Relaxed structures: Ce2S2Te

In Ce2S2Te, every Ce atom was replaced by Nd, Gd or Dy. Each began in the structure of Ce2S2Te, and the atoms and the lattice relaxed within its symmetry.

Dy2S2Te (I4/mmm), held on the lattice of Ce2S2Te, spin-polarized, relaxed in PBEsol (VASP):
{"group": "I4/mmm", "cell": {"a": 4.421, "c": 13.544}, "sites": [["Dy", "4e", 0, 0, 0.3572], ["S", "4d", 0, 0.5, 0.25], ["Te", "2a", 0, 0, 0]]}
